Relaxed structures: HfSi2C3

In HfSi2C3, one Si atom in 16 (site 3 of 4) was replaced by B, In or Ta. All runs used one cell of 48 atoms, in which the atoms and the lattice relaxed.

HfSi2C3 (P3m1), relaxed in r2SCAN+rVV10:
{"group": "P3m1", "cell": {"a": 3.22, "c": 16.131}, "sites": [["C", "1b", "1/3", "2/3", 0.0444], ["C", "1b", "1/3", "2/3", 0.3863], ["C", "1b", "1/3", "2/3", 0.6961], ["C", "1c", "2/3", "1/3", 0.2348], ["C", "1c", "2/3", "1/3", 0.5413], ["C", "1c", "2/3", "1/3", 0.8504], ["Hf", "1b", "1/3", "2/3", 0.1793], ["Hf", "1c", "2/3", "1/3", 0.9881], ["Si", "1b", "1/3", "2/3", 0.5047], ["Si", "1b", "1/3", "2/3", 0.815], ["Si", "1c", "2/3", "1/3", 0.3497], ["Si", "1c", "2/3", "1/3", 0.6599]]}

B substituting for Si (site 3 of 4) in HfSi2C3 (P3m1), 1 in 16, relaxed in r2SCAN:
{"group": "P3m1", "cell": {"a": 6.426, "c": 16.114}, "sites": [["B", "1a", 0, 0, 0.5007], ["C", "1a", 0, 0, 0.3039], ["C", "1a", 0, 0, 0.605], ["C", "1a", 0, 0, 0.956], ["C", "1c", "2/3", "1/3", 0.1503], ["C", "1c", "2/3", "1/3", 0.4587], ["C", "1c", "2/3", "1/3", 0.7646], ["C", "3d", 0.0001, 0.5, 0.9548], ["C", "3d", 0.0005, 0.5002, 0.3053], ["C", "3d", 0.1597, 0.3195, 0.4609], ["C", "3d", 0.1655, 0.3309, 0.763], ["C", "3d", 0.1669, 0.3338, 0.1501], ["C", "3d", 0.5005, 0.0011, 0.6132], ["Hf", "1a", 0, 0, 0.8205], ["Hf", "1c", "2/3", "1/3", 0.0115], ["Hf", "3d", 0.0009, 0.5004, 0.8192], ["Hf", "3d", 0.1669, 0.3339, 0.0119], ["Si", "1a", 0, 0, 0.1855], ["Si", "1c", "2/3", "1/3", 0.341], ["Si", "1c", "2/3", "1/3", 0.6498], ["Si", "3d", 0.0004, 0.5002, 0.1861], ["Si", "3d", 0.1649, 0.3297, 0.3432], ["Si", "3d", 0.165, 0.33, 0.6475], ["Si", "3d", 0.5005, 0.001, 0.4956]]}

B substituting for Si (site 3 of 4) in HfSi2C3 (P3m1), 1 in 16, relaxed in PBEsol:
{"group": "P3m1", "cell": {"a": 6.409, "c": 16.046}, "sites": [["B", "1a", 0, 0, 0.4977], ["C", "1a", 0, 0, 0.3044], ["C", "1a", 0, 0, 0.6047], ["C", "1a", 0, 0, 0.9564], ["C", "1c", "2/3", "1/3", 0.1515], ["C", "1c", "2/3", "1/3", 0.459], ["C", "1c", "2/3", "1/3", 0.7643], ["C", "3d", 0.0011, 0.5005, 0.3062], ["C", "3d", 0.1577, 0.3154, 0.4618], ["C", "3d", 0.1654, 0.3309, 0.7627], ["C", "3d", 0.1669, 0.3338, 0.1509], ["C", "3d", 0.5001, 0.0002, 0.9551], ["C", "3d", 0.5003, 0.0006, 0.6129], ["Hf", "1a", 0, 0, 0.8207], ["Hf", "1c", "2/3", "1/3", 0.0124], ["Hf", "3d", 0.001, 0.5005, 0.8194], ["Hf", "3d", 0.167, 0.334, 0.0125], ["Si", "1a", 0, 0, 0.1853], ["Si", "1c", "2/3", "1/3", 0.3407], ["Si", "1c", "2/3", "1/3", 0.6486], ["Si", "3d", 0.0007, 0.5004, 0.1861], ["Si", "3d", 0.1645, 0.329, 0.6463], ["Si", "3d", 0.1647, 0.3293, 0.3431], ["Si", "3d", 0.5001, 0.0002, 0.4944]]}

B substituting for Si (site 3 of 4) in HfSi2C3 (P3m1), 1 in 16, relaxed in r2SCAN+rVV10:
{"group": "P3m1", "cell": {"a": 6.417, "c": 16.084}, "sites": [["B", "1a", 0, 0, 0.5001], ["C", "1a", 0, 0, 0.304], ["C", "1a", 0, 0, 0.6051], ["C", "1a", 0, 0, 0.9561], ["C", "1c", "2/3", "1/3", 0.1505], ["C", "1c", "2/3", "1/3", 0.4587], ["C", "1c", "2/3", "1/3", 0.7646], ["C", "3d", 0, 0.5, 0.9548], ["C", "3d", 0.0006, 0.5003, 0.3054], ["C", "3d", 0.1595, 0.319, 0.4611], ["C", "3d", 0.1655, 0.3309, 0.763], ["C", "3d", 0.1669, 0.3338, 0.1502], ["C", "3d", 0.5005, 0.001, 0.6132], ["Hf", "1a", 0, 0, 0.8206], ["Hf", "1c", "2/3", "1/3", 0.0116], ["Hf", "3d", 0.0009, 0.5004, 0.8193], ["Hf", "3d", 0.167, 0.3339, 0.012], ["Si", "1a", 0, 0, 0.1854], ["Si", "1c", "2/3", "1/3", 0.3409], ["Si", "1c", "2/3", "1/3", 0.6496], ["Si", "3d", 0.0005, 0.5002, 0.186], ["Si", "3d", 0.1648, 0.3297, 0.3432], ["Si", "3d", 0.1649, 0.3298, 0.6474], ["Si", "3d", 0.5004, 0.0008, 0.4954]]}

In substituting for Si (site 3 of 4) in HfSi2C3 (P3m1), 1 in 16, relaxed in r2SCAN:
{"group": "P3m1", "cell": {"a": 6.5, "c": 16.237}, "sites": [["C", "1a", 0, 0, 0.3038], ["C", "1a", 0, 0, 0.6312], ["C", "1a", 0, 0, 0.9517], ["C", "1c", "2/3", "1/3", 0.1482], ["C", "1c", "2/3", "1/3", 0.4575], ["C", "1c", "2/3", "1/3", 0.766], ["C", "3d", 0.0005, 0.5003, 0.6141], ["C", "3d", 0.1661, 0.3323, 0.1482], ["C", "3d", 0.1711, 0.3422, 0.7686], ["C", "3d", 0.1837, 0.3674, 0.4534], ["C", "3d", 0.5001, 0.0002, 0.9577], ["C", "3d", 0.5008, 0.0016, 0.3007], ["Hf", "1a", 0, 0, 0.8163], ["Hf", "1c", "2/3", "1/3", 0.0123], ["Hf", "3d", 0.1654, 0.3307, 0.0103], ["Hf", "3d", 0.5008, 0.0015, 0.8233], ["In", "1a", 0, 0, 0.4972], ["Si", "1a", 0, 0, 0.1843], ["Si", "1c", "2/3", "1/3", 0.3386], ["Si", "1c", "2/3", "1/3", 0.6515], ["Si", "3d", 0.0029, 0.5015, 0.4956], ["Si", "3d", 0.1679, 0.3359, 0.6547], ["Si", "3d", 0.1699, 0.3397, 0.3378], ["Si", "3d", 0.5005, 0.001, 0.1828]]}

In substituting for Si (site 3 of 4) in HfSi2C3 (P3m1), 1 in 16, relaxed in PBEsol:
{"group": "P3m1", "cell": {"a": 6.478, "c": 16.208}, "sites": [["C", "1a", 0, 0, 0.3036], ["C", "1a", 0, 0, 0.6314], ["C", "1a", 0, 0, 0.9514], ["C", "1c", "2/3", "1/3", 0.1484], ["C", "1c", "2/3", "1/3", 0.4574], ["C", "1c", "2/3", "1/3", 0.7661], ["C", "3d", 0.0005, 0.5003, 0.614], ["C", "3d", 0.1662, 0.3324, 0.1482], ["C", "3d", 0.1714, 0.3428, 0.7687], ["C", "3d", 0.1833, 0.3666, 0.4533], ["C", "3d", 0.5001, 0.0002, 0.958], ["C", "3d", 0.5009, 0.0017, 0.3006], ["Hf", "1a", 0, 0, 0.8166], ["Hf", "1c", "2/3", "1/3", 0.0131], ["Hf", "3d", 0.1651, 0.3303, 0.0108], ["Hf", "3d", 0.5009, 0.0018, 0.8241], ["In", "1a", 0, 0, 0.4975], ["Si", "1a", 0, 0, 0.1839], ["Si", "1c", "2/3", "1/3", 0.3382], ["Si", "1c", "2/3", "1/3", 0.6512], ["Si", "3d", 0.0022, 0.5011, 0.4953], ["Si", "3d", 0.1683, 0.3367, 0.6544], ["Si", "3d", 0.1696, 0.3393, 0.3374], ["Si", "3d", 0.5005, 0.0009, 0.1824]]}

In substituting for Si (site 3 of 4) in HfSi2C3 (P3m1), 1 in 16, relaxed in r2SCAN+rVV10:
{"group": "P3m1", "cell": {"a": 6.488, "c": 16.215}, "sites": [["C", "1a", 0, 0, 0.3038], ["C", "1a", 0, 0, 0.6314], ["C", "1a", 0, 0, 0.9515], ["C", "1c", "2/3", "1/3", 0.1482], ["C", "1c", "2/3", "1/3", 0.4575], ["C", "1c", "2/3", "1/3", 0.766], ["C", "3d", 0.0005, 0.5003, 0.6141], ["C", "3d", 0.1661, 0.3323, 0.1481], ["C", "3d", 0.1712, 0.3425, 0.7686], ["C", "3d", 0.1836, 0.3673, 0.4534], ["C", "3d", 0.5001, 0.0002, 0.9577], ["C", "3d", 0.5008, 0.0016, 0.3006], ["Hf", "1a", 0, 0, 0.8163], ["Hf", "1c", "2/3", "1/3", 0.0124], ["Hf", "3d", 0.1653, 0.3306, 0.0104], ["Hf", "3d", 0.5008, 0.0016, 0.8235], ["In", "1a", 0, 0, 0.4973], ["Si", "1a", 0, 0, 0.1842], ["Si", "1c", "2/3", "1/3", 0.3385], ["Si", "1c", "2/3", "1/3", 0.6515], ["Si", "3d", 0.0027, 0.5014, 0.4956], ["Si", "3d", 0.168, 0.336, 0.6547], ["Si", "3d", 0.1698, 0.3396, 0.3378], ["Si", "3d", 0.5005, 0.001, 0.1827]]}

Ta substituting for Si (site 3 of 4) in HfSi2C3 (P3m1), 1 in 16, spin-polarized, relaxed in r2SCAN:
{"group": "P3m1", "cell": {"a": 6.492, "c": 16.156}, "sites": [["C", "1a", 0, 0, 0.309], ["C", "1a", 0, 0, 0.6148], ["C", "1a", 0, 0, 0.9589], ["C", "1c", "2/3", "1/3", 0.1493], ["C", "1c", "2/3", "1/3", 0.4589], ["C", "1c", "2/3", "1/3", 0.7646], ["C", "3d", 0.0007, 0.5004, 0.6138], ["C", "3d", 0.1657, 0.3313, 0.7659], ["C", "3d", 0.166, 0.3321, 0.1522], ["C", "3d", 0.1777, 0.3553, 0.457], ["C", "3d", 0.5006, 0.0011, 0.9535], ["C", "3d", 0.5009, 0.0017, 0.3037], ["Hf", "1a", 0, 0, 0.8237], ["Hf", "1c", "2/3", "1/3", 0.0081], ["Hf", "3d", 0.1695, 0.339, 0.0117], ["Hf", "3d", 0.5006, 0.0011, 0.8209], ["Si", "1a", 0, 0, 0.1852], ["Si", "1c", "2/3", "1/3", 0.3396], ["Si", "1c", "2/3", "1/3", 0.6518], ["Si", "3d", 0.0008, 0.5004, 0.4965], ["Si", "3d", 0.1684, 0.3369, 0.6526], ["Si", "3d", 0.1698, 0.3397, 0.3378], ["Si", "3d", 0.5002, 0.0004, 0.1837], ["Ta", "1a", 0, 0, 0.4877]]}

Ta substituting for Si (site 3 of 4) in HfSi2C3 (P3m1), 1 in 16, spin-polarized, relaxed in PBEsol:
{"group": "P3m1", "cell": {"a": 6.473, "c": 16.111}, "sites": [["C", "1a", 0, 0, 0.3086], ["C", "1a", 0, 0, 0.6148], ["C", "1a", 0, 0, 0.9546], ["C", "1c", "2/3", "1/3", 0.1506], ["C", "1c", "2/3", "1/3", 0.4585], ["C", "1c", "2/3", "1/3", 0.7661], ["C", "3d", 0.0001, 0.5, 0.6137], ["C", "3d", 0.0005, 0.5002, 0.9557], ["C", "3d", 0.1661, 0.3322, 0.1518], ["C", "3d", 0.1672, 0.3344, 0.7657], ["C", "3d", 0.1776, 0.3553, 0.4569], ["C", "3d", 0.5007, 0.0014, 0.3037], ["Hf", "1a", 0, 0, 0.8214], ["Hf", "1c", "2/3", "1/3", 0.0112], ["Hf", "3d", 0.0002, 0.5001, 0.8225], ["Hf", "3d", 0.1663, 0.3327, 0.0114], ["Si", "1a", 0, 0, 0.1846], ["Si", "1c", "2/3", "1/3", 0.3391], ["Si", "1c", "2/3", "1/3", 0.6523], ["Si", "3d", 0.1689, 0.3377, 0.652], ["Si", "3d", 0.1697, 0.3395, 0.3374], ["Si", "3d", 0.5001, 0.0003, 0.4961], ["Si", "3d", 0.5004, 0.0007, 0.1834], ["Ta", "1a", 0, 0, 0.4877]]}

Ta substituting for Si (site 3 of 4) in HfSi2C3 (P3m1), 1 in 16, spin-polarized, relaxed in r2SCAN+rVV10:
{"group": "P3m1", "cell": {"a": 6.481, "c": 16.135}, "sites": [["C", "1a", 0, 0, 0.3089], ["C", "1a", 0, 0, 0.6148], ["C", "1a", 0, 0, 0.9585], ["C", "1c", "2/3", "1/3", 0.1494], ["C", "1c", "2/3", "1/3", 0.4588], ["C", "1c", "2/3", "1/3", 0.7648], ["C", "3d", 0.0007, 0.5003, 0.6138], ["C", "3d", 0.1658, 0.3316, 0.7659], ["C", "3d", 0.1661, 0.3321, 0.1521], ["C", "3d", 0.1777, 0.3554, 0.4569], ["C", "3d", 0.5005, 0.0009, 0.9538], ["C", "3d", 0.5009, 0.0017, 0.3037], ["Hf", "1a", 0, 0, 0.8236], ["Hf", "1c", "2/3", "1/3", 0.0084], ["Hf", "3d", 0.1691, 0.3383, 0.0117], ["Hf", "3d", 0.5005, 0.001, 0.8211], ["Si", "1a", 0, 0, 0.185], ["Si", "1c", "2/3", "1/3", 0.3396], ["Si", "1c", "2/3", "1/3", 0.6519], ["Si", "3d", 0.0007, 0.5003, 0.4965], ["Si", "3d", 0.1684, 0.3369, 0.6526], ["Si", "3d", 0.1698, 0.3397, 0.3378], ["Si", "3d", 0.5003, 0.0005, 0.1836], ["Ta", "1a", 0, 0, 0.4877]]}
